Computed properties of La2Ir4GaPb3 (P-4m2)

La2Ir4GaPb3 was built from La2Ir4GaSi3 (P-4m2) by replacing Si by Pb.

How was it computed?
Our DFT code relaxed the cell in r2SCAN, with our DFT code's soft PAW datasets, plane waves to 500 eV, Gaussian smearing of 0.1 eV. A copy was also relaxed with the hybrid HSE06 (our DFT code), PBEsol (our DFT code) and the machine-learned potential SevenNet-0.

Computing times, on virtual CPUs of a shared AMD EPYC server
Method | k-points | One run
r2SCAN (our DFT code) | 7×7×3 | 75 s on 1 CPU
r2SCAN (GPAW) | 7×7×3 | not given
PBEsol (our DFT code) | 7×7×3 | 40 s on 1 CPU
TASK (VASP) | 7×7×3 | not given
r2SCAN+SOC (our DFT code) | 7×7×3 | 80 s on 2 CPUs
HSE06 (our DFT code) | 7×7×3 | 75 s on 6 CPUs
SevenNet-0 | n/a | under 1 s on 1 CPU
One run is the wall time to compute the 10-atom cell from scratch, at fixed geometry with those k-points, plus any analysis of its bands, orbitals and charges, which differs between methods.

A machine-learned potential finds that this structure, once disturbed, distorts and gains at least 39 meV per atom. HSE06 tends to make a metal's bands too wide and its moments too large, so a GGA is often nearer to measurement. The density of states is a broadened average over interpolated bands, and can be 20% or more from the value at the Fermi level itself.

Where are the atoms?
The crystal is tetragonal (P-4m2). Its primitive cell in extended XYZ format, in Å:
10
Lattice="4.4675 0 0 0 4.4675 0 0 0 11.1797" pbc="T T T"
Pb 0 0 5.59
Pb 0 2.234 9.68
Pb 2.234 0 1.5
Ga 2.234 2.234 5.59
La 0 2.234 2.882
La 2.234 0 8.298
Ir 0 0 0
Ir 2.234 2.234 0
Ir 0 2.234 7.016
Ir 2.234 0 4.164

What is known of its stability?
At 0 K, SevenNet-0 finds it unstable, with imaginary vibration at the zone centre (down to 41i cm⁻¹).

What does the calculation predict?
Property | r2SCAN | HSE06 | PBEsol | SevenNet-0
Formation energy (eV/atom) | −0.352 | −0.393 | −0.219 | −0.307
Volume per atom (Å³) | 22.31 | 22.10 | 21.83 | 22.76
Bulk modulus (GPa) | n/a | n/a | 127 | n/a
Density of states at E_F (states/eV per atom) | 0.58 | 0.49 | 0.60 | n/a

It has no band gap in r2SCAN. It has none in HSE06 either.